Relaxed structures: La2Rh3Ge

One point defect at a time was put into La2Rh3Ge: Ge vacancy; Rh-on-Ge antisite; Rh vacancy. The perfect cell has 24 atoms. Its lattice was held, and the atoms relaxed.

La2Rh3Ge (R-3m), relaxed in PBEsol:
{"group": "R-3m", "cell": {"a": 5.649, "c": 11.967}, "sites": [["Ge", "3a", 0, 0, 0], ["La", "6c", 0, 0, 0.3702], ["Rh", "9d", 0, 0.5, 0.5]]}

La2Rh3Ge (R-3m), relaxed in r2SCAN+D3(BJ):
{"group": "R-3m", "cell": {"a": 5.686, "c": 11.979}, "sites": [["Ge", "3a", 0, 0, 0], ["La", "6c", 0, 0, 0.369], ["Rh", "9d", 0, 0.5, 0.5]]}

A neutral Ge vacancy in La2Rh3Ge (R-3m), 24-atom cell, relaxed in r2SCAN:
{"group": "R-3m", "cell": {"a": 11.453, "c": 12.022}, "sites": [["Ge", "9e", 0, 0.5, 0], ["La", "6c", 0, 0, 0.3702], ["La", "18h", 0.0102, 0.5051, 0.634], ["Rh", "18g", 0, 0.2518, 0.5], ["Rh", "18h", 0.0809, 0.1619, 0.1738]]}

A neutral Ge vacancy in La2Rh3Ge (R-3m), 24-atom cell, relaxed in PBEsol:
{"group": "R-3m", "cell": {"a": 11.299, "c": 11.967}, "sites": [["Ge", "9e", 0, 0.5, 0], ["La", "6c", 0, 0, 0.3718], ["La", "18h", 0.0104, 0.5052, 0.632], ["Rh", "18g", 0, 0.2516, 0.5], ["Rh", "18h", 0.0809, 0.1617, 0.1731]]}

A neutral Ge vacancy in La2Rh3Ge (R-3m), 24-atom cell, relaxed in r2SCAN+D3(BJ):
{"group": "R-3m", "cell": {"a": 11.373, "c": 11.979}, "sites": [["Ge", "9e", 0, 0.5, 0], ["La", "6c", 0, 0, 0.3706], ["La", "18h", 0.0109, 0.5055, 0.6332], ["Rh", "18g", 0, 0.2516, 0.5], ["Rh", "18h", 0.0809, 0.1618, 0.173]]}

A neutral Rh-on-Ge antisite in La2Rh3Ge (R-3m), 24-atom cell, relaxed in r2SCAN:
{"group": "R-3m", "cell": {"a": 11.453, "c": 12.022}, "sites": [["Ge", "9e", 0, 0.5, 0], ["La", "6c", 0, 0, 0.3715], ["La", "18h", 0.0095, 0.5047, 0.6329], ["Rh", "3a", 0, 0, 0], ["Rh", "18g", 0, 0.2514, 0.5], ["Rh", "18h", 0.0817, 0.1634, 0.1764]]}

A neutral Rh-on-Ge antisite in La2Rh3Ge (R-3m), 24-atom cell, relaxed in PBEsol:
{"group": "R-3m", "cell": {"a": 11.299, "c": 11.967}, "sites": [["Ge", "9e", 0, 0.5, 0], ["La", "6c", 0, 0, 0.3732], ["La", "18h", 0.0095, 0.5047, 0.631], ["Rh", "3a", 0, 0, 0], ["Rh", "18g", 0, 0.2512, 0.5], ["Rh", "18h", 0.0817, 0.1634, 0.1759]]}

A neutral Rh-on-Ge antisite in La2Rh3Ge (R-3m), 24-atom cell, relaxed in r2SCAN+D3(BJ):
{"group": "R-3m", "cell": {"a": 11.373, "c": 11.979}, "sites": [["Ge", "9e", 0, 0.5, 0], ["La", "6c", 0, 0, 0.3721], ["La", "18h", 0.0096, 0.5048, 0.6322], ["Rh", "3a", 0, 0, 0], ["Rh", "18g", 0, 0.2513, 0.5], ["Rh", "18h", 0.0817, 0.1635, 0.1764]]}

A neutral Rh vacancy in La2Rh3Ge (R-3m), 24-atom cell, relaxed in r2SCAN:
{"group": "C2/m", "cell": {"a": 10.39, "b": 11.453, "c": 7.732, "beta": 98.31}, "sites": [["Ge", "4h", 0, 0.254, 0.5], ["Ge", "4i", 0.2493, 0.5, 0.0047], ["La", "4i", 0.1004, 0, 0.3433], ["La", "4i", 0.1266, 0.5, 0.3836], ["La", "8j", 0.1312, 0.2576, 0.1318], ["Rh", "2b", 0, 0.5, 0], ["Rh", "4f", 0.25, 0.25, 0.5], ["Rh", "8j", 0.1262, 0.3761, 0.7512], ["Rh", "8j", 0.1279, 0.1259, 0.7484]]}

A neutral Rh vacancy in La2Rh3Ge (R-3m), 24-atom cell, relaxed in PBEsol:
{"group": "C2/m", "cell": {"a": 10.306, "b": 11.299, "c": 7.646, "beta": 97.82}, "sites": [["Ge", "4h", 0, 0.2531, 0.5], ["Ge", "4i", 0.2498, 0, 0.9958], ["La", "4i", 0.1062, 0, 0.3516], ["La", "4i", 0.1256, 0.5, 0.3818], ["La", "8j", 0.129, 0.2562, 0.1298], ["Rh", "2b", 0, 0.5, 0], ["Rh", "4f", 0.25, 0.25, 0.5], ["Rh", "8j", 0.1267, 0.3757, 0.7517], ["Rh", "8j", 0.1282, 0.1254, 0.7487]]}

A neutral Rh vacancy in La2Rh3Ge (R-3m), 24-atom cell, relaxed in r2SCAN+D3(BJ):
{"group": "C2/m", "cell": {"a": 10.339, "b": 11.373, "c": 7.685, "beta": 98.12}, "sites": [["Ge", "4h", 0, 0.2537, 0.5], ["Ge", "4i", 0.2499, 0, 0.9958], ["La", "4i", 0.1021, 0, 0.3452], ["La", "4i", 0.1265, 0.5, 0.3825], ["La", "8j", 0.1304, 0.2567, 0.1309], ["Rh", "2b", 0, 0.5, 0], ["Rh", "4f", 0.25, 0.25, 0.5], ["Rh", "8j", 0.1262, 0.3761, 0.7511], ["Rh", "8j", 0.1275, 0.1258, 0.7492]]}
